Computed properties of Zr5Pt3 (P-4m2)

This crystal was modelled from Ti5Pt3 (P-4m2; itself a constructed crystal) by replacing Ti by Zr.

The geometry is from r2SCAN (VASP, 500 eV cutoff) under symmetry constraints. Values from PBEsol (VASP) and the machine-learned potential PET-MAD-S 1.6 follow a separate relaxation.

Computing times, on virtual CPUs of a shared AMD EPYC server
Method | k-points | One run
r2SCAN (VASP) | 8×8×7 | not given
r2SCAN (GPAW) | 8×8×7 | 7.1 min on 8 CPUs
PBEsol (VASP) | 8×8×7 | not given
PET-MAD-S 1.6 | n/a | under 1 s on 1 CPU
One run is the wall time to compute the 8-atom cell from scratch, at fixed geometry with those k-points, plus any analysis of its bands, orbitals and charges, which differs between methods.

The density of states is a broadened average over interpolated bands, and can be 20% or more from the value at the Fermi level itself.

Property | Method and value
Formation energy (eV/atom) | r2SCAN gives −0.810, PBEsol gives −0.764, PET-MAD-S 1.6 gives −0.740
Volume per atom (Å³) | r2SCAN gives 19.09, PBEsol gives 18.58, PET-MAD-S 1.6 gives 19.16
Bulk modulus (GPa) | PET-MAD-S 1.6 gives 130
Density of states at E_F (states/eV per atom) | r2SCAN gives 0.65, PBEsol gives 0.70

It has no band gap in r2SCAN, and the states at the Fermi level are mainly Zr d and Pt d. The force field EAM disagrees on the volume per atom, giving 20.62 Å³.

A sample of this composition has been made, with a cell that fits P63/mcm (Shang et al., 2022).

At 0 K, PET-MAD-S 1.6 finds it unstable, with imaginary vibration in a supercell of 64 atoms (down to 36i cm⁻¹).

data_Zr5Pt3
_symmetry_space_group_name_H-M 'P-4m2'
_symmetry_Int_Tables_number 115
_cell_length_a 5.337
_cell_length_b 5.337
_cell_length_c 5.362
_cell_angle_alpha 90
_cell_angle_beta 90
_cell_angle_gamma 90
loop_
_atom_site_label
_atom_site_fract_x
_atom_site_fract_y
_atom_site_fract_z
Zr1 0 0 0
Zr2 0.2504 0.5 0.2648
Pt1 0 0 0.5
Pt2 0.5 0 0.2204